Orthorhombic LuScS2F2 from first principles

LuScS2F2 was built from YSF (P4/nmm) by replacing Y by Sc, then replacing 50% of the Sc by Lu in an ordered pattern.

The geometry is from HSE06 (our DFT code, 420 eV cutoff) under symmetry constraints. Values from r2SCAN (our DFT code), r2SCAN+SOC (our DFT code) and the hybrid PBE0+SOC (our DFT code) follow a separate relaxation.

Computing times, on virtual CPUs of a shared AMD EPYC server
Method | k-points | One run
HSE06 (our DFT code) | 5×5×5 | 38 s on 4 CPUs
r2SCAN (our DFT code) | 5×5×5 | 42 s on 1 CPU
r2SCAN+SOC (our DFT code) | 5×5×5 | 89 s on 2 CPUs
MVS (VASP) | 5×5×5 | not given
PBE0+SOC (our DFT code) | 3×3×3 | 2.4 min on 4 CPUs
One run is the wall time to compute the 12-atom cell from scratch, at fixed geometry with those k-points, plus any analysis of its bands, orbitals and charges, which differs between methods. Semilocal runs correct the energies, forces and stresses of PBE0+SOC (our DFT code) for a coarse k-mesh, and a single run's time leaves them out.

The formation energy's elemental references include the S8 molecule. PBE0 is a global hybrid on PBE. PBE0 typically makes a semiconductor's gap 0.5 eV too wide.

data_LuScS2F2
_symmetry_space_group_name_H-M 'Imma'
_symmetry_Int_Tables_number 74
_cell_length_a 5.118
_cell_length_b 5.125
_cell_length_c 13.361
_cell_angle_alpha 90
_cell_angle_beta 90
_cell_angle_gamma 90
loop_
_atom_site_label
_atom_site_fract_x
_atom_site_fract_y
_atom_site_fract_z
F1 0.25 0.0042 0.25
S1 0 0.25 0.4288
S2 0 0.75 0.0687
Lu1 0 0.25 0.6377
Sc1 0 0.25 0.1347

Property | HSE06 | r2SCAN | r2SCAN+SOC | PBE0+SOC
Band gap (eV) | 1.86 | 1.30 | 1.24 | 2.50
Formation energy (eV/atom) | −3.003 | −3.125 | −3.122 | n/a
Volume per atom (Å³) | 14.60 | 14.56 | 14.55 | 14.58
Bulk modulus (GPa) | n/a | n/a | n/a | 122
Harmonic-mean electron mass (m_e) | n/a | 0.475 | 0.474 | n/a
Harmonic-mean hole mass (m_e) | n/a | n/a | 0.49 | n/a

In HSE06 the gap is direct in this ordered cell.

At 0 K, HSE06 finds no imaginary vibration at the zone centre. Its HSE06 energy of mixing from ScSF and LuSF in the P4/nmm structure is +16 meV/atom.